Relaxed structures: SiC

One point defect at a time was put into SiC: Si vacancy; H interstitial. The perfect cell has 32 atoms. Its lattice was held, and the atoms relaxed.

A neutral Si vacancy in SiC (F-43m), 32-atom cell, spin-polarized, relaxed in PBE (GPAW):
{"group": "I-43m", "cell": {"a": 8.773}, "sites": [["C", "8c", 0.1365, 0.1365, 0.1365], ["C", "24g", 0.1245, 0.3753, 0.3753], ["Si", "6b", 0, 0, 0.5], ["Si", "24g", 0.0021, 0.2496, 0.7504]]}

A neutral H interstitial in SiC (F-43m), 32-atom cell, relaxed in PBE (GPAW):
33
Lattice="4.3864 -4.3864 4.3864 4.3864 4.3864 -4.3864 4.3864 4.3864 4.3864" pbc="T T T"
Si 1.133 1.119 -1.115
Si 3.322 3.303 -1.117
Si 5.517 5.499 -1.112
C 0.054 0.048 0.02
C 2.233 2.208 -0.019
C 6.592 2.205 -0.001
C 4.413 4.403 -0.017
C 6.62 6.598 -0.009
Si 3.283 1.009 0.954
Si 5.519 -1.091 1.095
Si 7.695 1.126 1.104
Si 5.5 3.322 1.065
Si 7.703 5.487 1.089
C 4.415 -2.18 2.186
C 2.234 0.009 2.175
C 6.613 0.008 2.181
C 4.427 2.173 2.214
C 8.807 2.203 2.183
C 6.592 4.387 2.181
C 8.801 6.587 2.18
H 3.39 1.849 2.537
Si 3.316 -1.089 3.286
Si 5.549 1.073 3.314
Si 7.695 3.283 3.261
Si 9.906 5.501 3.268
Si 12.056 3.432 3.378
C 8.826 4.366 4.339
C 4.42 0 4.386
C 6.613 2.205 4.378
Si 5.525 -1.094 5.481
Si 7.709 1.117 5.47
Si 5.519 3.292 5.478
C 6.62 0.019 6.565
